BaBiSe3 (C2/m)

The starting structure is a calculated one from the Alexandria database (agm003705639).

Our DFT code relaxed the cell in HSE06, with our DFT code's soft PAW datasets, plane waves to 420 eV, Gaussian smearing of 0.02 eV, and energies, forces and stresses corrected to twice the k-points along each axis by r2SCAN's change. That geometry also served for the hybrid DD-PBE0+SOC (our DFT code). A copy was also relaxed with r2SCAN (our DFT code).

Computing times, on virtual CPUs of a shared AMD EPYC server
Method | k-points | One run
HSE06 (our DFT code) | 3×3×2 | 71 s on 2 CPUs
r2SCAN (our DFT code) | 5×5×4 | 2.7 min on 1 CPU
GLLB-SC (GPAW) | 5×5×4 | not given
TASK (GPAW) | 5×5×4 | not given
DD-PBE0+SOC (our DFT code) | 3×3×2 | 4.8 min on 6 CPUs
One run is the wall time to compute the 10-atom cell from scratch, at fixed geometry with those k-points, plus any analysis of its bands, orbitals and charges, which differs between methods. One run of DD-PBE0+SOC (our DFT code) leaves out the run for its permittivity. Semilocal runs correct the energies, forces and stresses of HSE06 (our DFT code) for a coarse k-mesh, and a single run's time leaves them out.

DD-PBE0 is a dielectric-dependent global hybrid on PBE, whose share of exact exchange is 1/ε∞. By the cell's electronic permittivity in r2SCAN, 1/ε∞ is 10.7%. The HSE06 k-mesh is coarse, which can put its gap about 0.05 eV off.

data_BaBiSe3
_symmetry_space_group_name_H-M 'C2/m'
_symmetry_Int_Tables_number 12
_cell_length_a 16.004
_cell_length_b 5.783
_cell_length_c 8.094
_cell_angle_alpha 90
_cell_angle_beta 110.26
_cell_angle_gamma 90
loop_
_atom_site_label
_atom_site_fract_x
_atom_site_fract_y
_atom_site_fract_z
Se1 0.8494 0 0.0607
Se2 0.3381 0 0.4407
Se3 0.5357 0 0.1571
Ba1 0.1231 0 0.3266
Bi1 0.3411 0 0.1143

Ba has 6 Se at 3.24 to 3.39 Å; Bi has 6 Se at 2.66 to 3.42 Å.

Property | Method and value
Band gap (eV) | HSE06 gives 1.44, r2SCAN gives 1.27, DD-PBE0+SOC gives 1.05
Formation energy (eV/atom) | HSE06 gives −1.079, r2SCAN gives −1.125
Volume per atom (Å³) | HSE06 gives 35.14, r2SCAN gives 34.76
Harmonic-mean electron mass (m_e) | r2SCAN gives 0.179
Harmonic-mean hole mass (m_e) | r2SCAN gives 0.30

In HSE06 the gap is indirect. GLLB-SC in the program GPAW disagrees on the band gap, giving 1.94 eV.

At 0 K, HSE06 finds no imaginary vibration at the zone centre, though r2SCAN finds a vibration that is very soft or unstable.